Relaxed structures: TiVSi2

Hydrostatic pressure was applied to TiVSi2. The atoms and the lattice relaxed at each pressure.

TiVSi2 (Cmmm), at 4 GPa, relaxed in PBE (Quantum ESPRESSO):
{"group": "Cmmm", "cell": {"a": 3.449, "b": 4.206, "c": 7.42}, "sites": [["Si", "4l", 0, 0.5, 0.2595], ["Ti", "2a", 0, 0, 0], ["V", "2d", 0, 0, 0.5]]}

TiVSi2 (Cmmm), at 8 GPa, relaxed in PBE (Quantum ESPRESSO):
{"group": "Cmmm", "cell": {"a": 3.426, "b": 4.153, "c": 7.388}, "sites": [["Si", "4l", 0, 0.5, 0.2593], ["Ti", "2a", 0, 0, 0], ["V", "2d", 0, 0, 0.5]]}

TiVSi2 (Cmmm), at 12 GPa, relaxed in PBE (Quantum ESPRESSO):
{"group": "Cmmm", "cell": {"a": 3.404, "b": 4.106, "c": 7.361}, "sites": [["Si", "4l", 0, 0.5, 0.259], ["Ti", "2a", 0, 0, 0], ["V", "2d", 0, 0, 0.5]]}
